Relaxed structures: Ir2Si

In Ir2Si, one Si atom in 8 was replaced by Ge, As or Sn. All runs used one cell of 24 atoms, in which the atoms and the lattice relaxed.

Ir2Si (Pnma), relaxed in HSE06:
{"group": "Pnma", "cell": {"a": 5.251, "b": 3.964, "c": 7.654}, "sites": [["Ir", "4c", 0.0236, 0.75, 0.2014], ["Ir", "4c", 0.1623, 0.75, 0.5731], ["Si", "4c", 0.2056, 0.75, 0.8992]]}

Ir2Si (Pnma), relaxed in HSEsol:
{"group": "Pnma", "cell": {"a": 5.22, "b": 3.944, "c": 7.611}, "sites": [["Ir", "4c", 0.0243, 0.25, 0.2022], ["Ir", "4c", 0.1625, 0.25, 0.5727], ["Si", "4c", 0.2047, 0.25, 0.8991]]}

Ge substituting for Si in Ir2Si (Pnma), 1 in 8, relaxed in r2SCAN:
24
Lattice="-5.2939 3.9948 0.0007 5.2939 3.9948 -0.0007 0.001 -3.9948 -7.6862" pbc="T T T"
Ir -1.802 0.999 -7.163
Ir 3.492 0.999 -7.129
Si -4.2 0.999 -6.913
Si 1.09 0.999 -6.902
Ir -0.125 -1.005 -6.156
Ir -0.125 3.002 -6.156
Ir -2.783 3.021 -5.392
Ir 2.511 2.971 -5.393
Ge -1.554 0.999 -4.631
Si 3.733 0.999 -4.619
Ir 0.889 0.999 -4.393
Ir 0.835 4.993 -4.419
Ir -0.838 -1.022 -3.248
Ir -0.838 3.019 -3.248
Si -3.734 2.994 -3.066
Si 1.56 2.998 -3.067
Ir -2.529 0.999 -2.282
Ir 2.769 0.999 -2.29
Ir 0.124 0.999 -1.538
Ir 0.134 4.993 -1.54
Si -1.092 2.995 -0.773
Si 4.202 2.997 -0.774
Ir -3.501 2.993 -0.571
Ir 1.793 2.999 -0.571

Ge substituting for Si in Ir2Si (Pnma), 1 in 8, relaxed in PBEsol:
24
Lattice="-5.2686 3.9942 0.0002 5.2686 3.9942 -0.0002 0.0003 -3.9942 -7.6619" pbc="T T T"
Ir -1.795 0.999 -7.142
Ir 3.474 0.999 -7.108
Si -4.197 0.999 -6.893
Si 1.067 0.999 -6.884
Ir -0.13 -1.004 -6.122
Ir -0.13 3.001 -6.122
Ir -2.775 3.02 -5.39
Ir 2.494 2.972 -5.39
Ge -1.563 0.999 -4.613
Si 3.7 0.999 -4.602
Ir 0.884 0.999 -4.378
Ir 0.831 4.993 -4.402
Ir -0.834 -1.021 -3.241
Ir -0.834 3.018 -3.241
Si -3.699 2.993 -3.059
Si 1.569 2.998 -3.059
Ir -2.511 0.999 -2.262
Ir 2.76 0.999 -2.271
Ir 0.128 0.999 -1.546
Ir 0.136 4.993 -1.548
Si -1.07 2.994 -0.768
Si 4.198 2.997 -0.769
Ir -3.485 2.993 -0.566
Ir 1.784 2.998 -0.567

Ge substituting for Si in Ir2Si (Pnma), 1 in 8, relaxed in HSE06:
24
Lattice="-5.2652 3.9745 0.0003 5.2652 3.9745 -0.0003 0.0005 -3.9745 -7.6701" pbc="T T T"
Ir -1.784 0.994 -7.153
Ir 3.481 0.994 -7.119
Si -4.18 0.994 -6.901
Si 1.082 0.994 -6.89
Ir -0.125 -0.999 -6.135
Ir -0.125 2.986 -6.135
Ir -2.769 3.007 -5.388
Ir 2.496 2.954 -5.388
Ge -1.548 0.994 -4.623
Si 3.712 0.994 -4.607
Ir 0.892 0.994 -4.376
Ir 0.842 4.968 -4.403
Ir -0.844 -1.016 -3.248
Ir -0.844 3.004 -3.248
Si -3.712 2.979 -3.062
Si 1.554 2.982 -3.062
Ir -2.514 0.994 -2.27
Ir 2.756 0.994 -2.276
Ir 0.125 0.994 -1.543
Ir 0.133 4.968 -1.546
Si -1.083 2.98 -0.77
Si 4.182 2.982 -0.77
Ir -3.492 2.978 -0.565
Ir 1.773 2.984 -0.565

Ge substituting for Si in Ir2Si (Pnma), 1 in 8, relaxed in HSEsol:
24
Lattice="-5.2336 3.9543 0.0003 5.2336 3.9543 -0.0003 0.0005 -3.9543 -7.6263" pbc="T T T"
Ir -1.771 0.989 -7.112
Ir 3.461 0.989 -7.08
Si -4.159 0.989 -6.86
Si 1.071 0.989 -6.849
Ir -0.128 -0.994 -6.095
Ir -0.128 2.971 -6.095
Ir 2.478 2.941 -5.362
Ir -2.756 2.99 -5.362
Ge -1.542 0.989 -4.597
Si 3.685 0.989 -4.582
Ir 0.838 4.943 -4.375
Ir 0.886 0.989 -4.35
Ir -0.841 -1.01 -3.232
Ir -0.841 2.987 -3.232
Si -3.685 2.964 -3.043
Si 1.549 2.967 -3.043
Ir -2.494 0.989 -2.253
Ir 2.743 0.989 -2.258
Ir 0.128 0.989 -1.54
Ir 0.135 4.943 -1.543
Si -1.072 2.965 -0.766
Si 4.162 2.967 -0.767
Ir -3.473 2.963 -0.559
Ir 1.761 2.969 -0.56

As substituting for Si in Ir2Si (Pnma), 1 in 8, relaxed in r2SCAN:
24
Lattice="-5.3026 3.9967 -0.0001 5.3026 3.9967 0.0001 -0.0001 -3.9967 -7.6966" pbc="T T T"
Ir -1.786 0.999 -7.161
Ir 3.479 0.999 -7.138
Si -4.193 0.999 -6.937
Si 1.09 0.999 -6.921
Ir -0.112 -1.026 -6.188
Ir -0.112 3.024 -6.188
Ir -2.784 3.01 -5.372
Ir 2.518 2.985 -5.372
As -1.554 0.999 -4.624
Si 3.738 0.999 -4.635
Ir 0.856 0.999 -4.41
Ir 0.813 4.996 -4.422
Ir -0.836 -1.024 -3.248
Ir -0.836 3.022 -3.248
Si -3.755 3.004 -3.055
Si 1.548 2.991 -3.054
Ir -2.53 0.999 -2.306
Ir 2.776 0.999 -2.309
Ir 0.127 0.999 -1.534
Ir 0.132 4.996 -1.535
Si -1.095 2.992 -0.773
Si 4.207 3.003 -0.773
Ir -3.498 2.995 -0.578
Ir 1.805 3 -0.578

As substituting for Si in Ir2Si (Pnma), 1 in 8, relaxed in PBEsol:
24
Lattice="-5.2741 3.9966 -0.0007 5.2741 3.9966 0.0007 -0.0009 -3.9966 -7.6715" pbc="T T T"
Ir -1.78 0.999 -7.137
Ir 3.46 0.999 -7.115
Si -4.19 0.999 -6.914
Si 1.065 0.999 -6.901
Ir -0.12 -1.023 -6.15
Ir -0.12 3.021 -6.15
Ir -2.775 3.01 -5.372
Ir 2.499 2.985 -5.372
As -1.563 0.999 -4.607
Si 3.703 0.999 -4.617
Ir 0.853 0.999 -4.395
Ir 0.811 4.996 -4.406
Ir -0.83 -1.023 -3.243
Ir -0.83 3.021 -3.243
Si -3.716 3.003 -3.048
Si 1.558 2.992 -3.048
Ir -2.512 0.999 -2.284
Ir 2.765 0.999 -2.289
Ir 0.13 0.999 -1.542
Ir 0.135 4.996 -1.543
Si -1.072 2.992 -0.769
Si 4.202 3.002 -0.768
Ir -3.479 2.996 -0.573
Ir 1.795 2.999 -0.572

As substituting for Si in Ir2Si (Pnma), 1 in 8, relaxed in HSE06:
24
Lattice="-5.273 3.9751 -0.001 5.273 3.9751 0.001 -0.0015 -3.9751 -7.679" pbc="T T T"
Ir -1.768 0.994 -7.149
Ir 3.469 0.994 -7.127
Si -4.177 0.994 -6.925
Si 1.083 0.994 -6.907
Ir -0.113 -1.019 -6.166
Ir -0.113 3.006 -6.166
Ir -2.768 2.992 -5.363
Ir 2.505 2.97 -5.362
As -1.549 0.994 -4.616
Si 3.717 0.994 -4.621
Ir 0.854 0.994 -4.392
Ir 0.82 4.969 -4.404
Ir -0.841 -1.015 -3.25
Ir -0.841 3.002 -3.25
Si -3.732 2.989 -3.05
Si 1.541 2.974 -3.049
Ir -2.515 0.994 -2.299
Ir 2.761 0.994 -2.297
Ir 0.126 0.994 -1.538
Ir 0.129 4.969 -1.541
Si -1.087 2.976 -0.769
Si 4.186 2.986 -0.768
Ir -3.489 2.979 -0.57
Ir 1.784 2.984 -0.569

As substituting for Si in Ir2Si (Pnma), 1 in 8, relaxed in HSEsol:
24
Lattice="-5.2409 3.9548 -0.0011 5.2409 3.9548 0.0011 -0.0016 -3.9548 -7.6351" pbc="T T T"
Ir -1.755 0.989 -7.109
Ir 3.449 0.989 -7.089
Si -4.157 0.989 -6.884
Si 1.071 0.989 -6.867
Ir -0.117 -1.013 -6.124
Ir -0.117 2.991 -6.124
Ir -2.754 2.975 -5.338
Ir 2.487 2.957 -5.337
As -1.543 0.989 -4.59
Si 3.69 0.989 -4.596
Ir 0.85 0.989 -4.366
Ir 0.817 4.944 -4.376
Ir -0.838 -1.008 -3.235
Ir -0.838 2.985 -3.235
Si -3.705 2.973 -3.031
Si 1.536 2.959 -3.03
Ir -2.496 0.989 -2.282
Ir 2.748 0.989 -2.279
Ir 0.129 0.989 -1.535
Ir 0.131 4.944 -1.537
Si -1.075 2.961 -0.765
Si 4.165 2.971 -0.764
Ir -3.469 2.964 -0.564
Ir 1.771 2.968 -0.563

Sn substituting for Si in Ir2Si (Pnma), 1 in 8, relaxed in r2SCAN:
24
Lattice="-5.3236 4.0175 -0.0078 5.3236 4.0175 0.0078 -0.0114 -4.0175 -7.7428" pbc="T T T"
Ir -1.85 1.004 -7.303
Ir 3.501 1.004 -7.205
Si -4.241 1.004 -6.977
Si 1.081 1.004 -6.938
Ir -0.148 -1.006 -6.215
Ir -0.148 3.015 -6.215
Ir 2.481 -0.902 -5.476
Ir 2.481 2.91 -5.476
Sn -1.597 1.004 -4.687
Si 3.747 1.004 -4.634
Ir 0.833 5.022 -4.461
Ir 0.95 1.004 -4.358
Ir 4.503 2.943 -3.224
Ir -0.82 3.083 -3.231
Si -3.736 3.002 -3.1
Si 1.587 3.024 -3.092
Ir 2.78 1.004 -2.279
Ir -2.554 1.004 -2.243
Ir 0.123 1.004 -1.543
Ir 0.152 5.022 -1.535
Si -1.097 3.014 -0.778
Si 4.227 3.012 -0.771
Ir -3.533 3.011 -0.583
Ir 1.79 3.015 -0.575

Sn substituting for Si in Ir2Si (Pnma), 1 in 8, relaxed in PBEsol:
24
Lattice="-5.298 4.0157 -0.0094 5.298 4.0157 0.0094 -0.0136 -4.0157 -7.7173" pbc="T T T"
Ir -1.843 1.004 -7.279
Ir 3.483 1.004 -7.181
Si -4.24 1.004 -6.956
Si 1.056 1.004 -6.919
Ir -0.155 -1.005 -6.178
Ir -0.155 3.013 -6.178
Ir 2.463 -0.906 -5.472
Ir 2.463 2.914 -5.472
Sn -1.601 1.004 -4.667
Si 3.71 1.004 -4.617
Ir 0.821 5.02 -4.444
Ir 0.945 1.004 -4.346
Ir 4.483 2.944 -3.214
Ir -0.815 3.08 -3.223
Si -3.702 3 -3.094
Si 1.596 3.024 -3.084
Ir 2.771 1.004 -2.261
Ir -2.536 1.004 -2.224
Ir 0.127 1.004 -1.551
Ir 0.152 5.02 -1.543
Si -1.076 3.012 -0.773
Si 4.222 3.011 -0.763
Ir -3.517 3.01 -0.58
Ir 1.781 3.013 -0.571

Sn substituting for Si in Ir2Si (Pnma), 1 in 8, relaxed in HSE06:
24
Lattice="-5.2946 3.9966 -0.0081 5.2946 3.9966 0.0081 -0.0117 -3.9966 -7.7272" pbc="T T T"
Ir -1.824 0.999 -7.29
Ir 3.483 0.999 -7.194
Si -4.213 0.999 -6.966
Si 1.069 0.999 -6.928
Ir -0.145 -1.005 -6.197
Ir -0.145 3.004 -6.197
Ir 2.467 -0.897 -5.467
Ir 2.467 2.895 -5.467
Sn -1.585 0.999 -4.681
Si 3.725 0.999 -4.625
Ir 0.839 4.996 -4.446
Ir 0.953 0.999 -4.337
Ir 4.465 2.928 -3.223
Ir -0.83 3.067 -3.232
Si -3.719 2.989 -3.091
Si 1.576 3.006 -3.083
Ir 2.768 0.999 -2.26
Ir -2.538 0.999 -2.237
Ir 0.125 0.999 -1.55
Ir 0.15 4.996 -1.547
Si -1.089 2.997 -0.776
Si 4.205 2.998 -0.768
Ir -3.525 2.995 -0.58
Ir 1.769 3 -0.571

Sn substituting for Si in Ir2Si (Pnma), 1 in 8, relaxed in HSEsol:
24
Lattice="-5.2621 3.976 -0.0083 5.2621 3.976 0.0083 -0.012 -3.976 -7.6834" pbc="T T T"
Ir -1.812 0.994 -7.247
Ir 3.462 0.994 -7.152
Si -4.193 0.994 -6.924
Si 1.058 0.994 -6.887
Ir -0.149 -1 -6.155
Ir -0.149 2.988 -6.155
Ir 2.448 -0.896 -5.44
Ir 2.448 2.884 -5.44
Sn -1.579 0.994 -4.655
Si 3.697 0.994 -4.602
Ir 0.833 4.97 -4.418
Ir 0.945 0.994 -4.315
Ir 4.436 2.914 -3.208
Ir -0.826 3.05 -3.216
Si -3.69 2.973 -3.073
Si 1.572 2.991 -3.065
Ir -2.515 0.994 -2.22
Ir 2.754 0.994 -2.245
Ir 0.129 0.994 -1.546
Ir 0.152 4.97 -1.543
Si -1.077 2.981 -0.772
Si 4.185 2.983 -0.764
Ir -3.504 2.979 -0.574
Ir 1.758 2.985 -0.566
